Crystal record: TbSmFe2B8 (I4/mmm)

The starting structure is that of SmNiB4 (I4/mmm), with the Sm on one of its sites replaced by Tb, and Ni replaced by Fe.

VASP relaxed the atoms and the lattice in PBE, with PBE PAW potentials (B, Fe_pv, Sm_3, Tb_3), a 520 eV cutoff, Gaussian smearing of 0.1 eV and 5×5×5 k-points along the computed cell's own vectors. The spins are collinear and spin–orbit coupling is left out, so no moment has an orbital part. An atom's moment is the part within a sphere round it, so the atoms' moments needn't add up to the cell's. In a test, such moments on V to Ni lay typically 0.2 to 0.4 μB from measured ordered moments. In a test, a search of spin orders like the one below ended with antiparallel spins for three in four known antiferromagnets, and with parallel ones for seven in eight ferromagnets.

Computing times, on virtual CPUs of a shared Intel Xeon server
Method | k-points | Work | Runs | Total CPU time
PBE (VASP) | 5×5×5 | 1 cell of 24 atoms, relaxed | 4 | 1.7 h
A total includes any relaxation, mostly from another method's geometry, and further runs for band edges, spin states, other properties or references, whose cells and meshes can differ.

The 4f electrons of Sm are frozen in the core, as in Sm³⁺, so no computed moment includes theirs. By Hund's rules the free ion has 0.71 μB, from spin and orbit together, and a crystal's field can lower that. The 4f electrons of Tb are frozen in the core, as in Tb³⁺, so no computed moment includes theirs. By Hund's rules the free ion has 9 μB, from spin and orbit together, and a crystal's field can lower that. The PBE formation energy is against the pure elements, each relaxed by the same method, and has no fitted corrections. In a test on known compounds, such values lay typically 0.05 eV per atom from measured enthalpies, and over 0.18 in one case of ten. It doesn't show whether the crystal is stable against other compounds.

Property | Method and value
Net spin moment of the 24-atom cell, without the 4f electrons of Sm and Tb | PBE gives 5.22 μB
Formation energy | PBE gives −0.506 eV/atom
Volume | PBE gives 10.34 Å³ per atom

In PBE the state given has parallel spins, and no gap or one of under 0.1 eV. Its spins started with sizes of 3 μB on Fe. The crystal was first relaxed from a start with parallel spins, and two other patterns of signs were then tried at that geometry. The first state is the one given. The nearest other had antiparallel spins that don't cancel, with a net moment of 2.34 μB for this cell, and lay 23 meV per atom of Fe above it. An order that wasn't tried may lie lower. The relaxation kept the symmetry of the atoms and their starting spins. Any distortions of under 0.02 Å were then averaged out.

The crystal is tetragonal (I4/mmm). Its 24-atom cell in fractional coordinates:
a, b, c = 6.879, 6.879, 6.879 Å; α, β, γ = 112.85°, 112.85°, 102.9°
B 0.4203 0.4203 0.5375
B 0.8828 0.8828 0.4625
B 0.5797 0.1172 0
B 0.1172 0.5797 0
B 0.5797 0.5797 0.4625
B 0.1172 0.1172 0.5375
B 0.8828 0.4203 0
B 0.4203 0.8828 0
B 0.1124 0.2767 0.389
B 0.8876 0.7233 0.611
B 0.8876 0.2767 0.1643
B 0.1124 0.7233 0.8357
B 0.7233 0.8876 0.611
B 0.2767 0.1124 0.389
B 0.7233 0.1124 0.8357
B 0.2767 0.8876 0.1643
Fe 0.5 0.2828 0.7828
Fe 0.5 0.7172 0.2172
Fe 0.7172 0.5 0.2172
Fe 0.2828 0.5 0.7828
Sm 0.75 0.25 0.5
Sm 0.25 0.75 0.5
Tb 0.2006 0.2006 0
Tb 0.7994 0.7994 0

Spin moments in μB, without the 4f electrons of Sm and Tb, in the same order of atoms:
PBE: −0.02 −0.02 −0.02 −0.02 −0.02 −0.02 −0.02 −0.02 0.00 0.00 0.00 0.00 0.00 0.00 0.00 0.00 1.37 1.37 1.37 1.37 −0.02 −0.02 −0.04 −0.04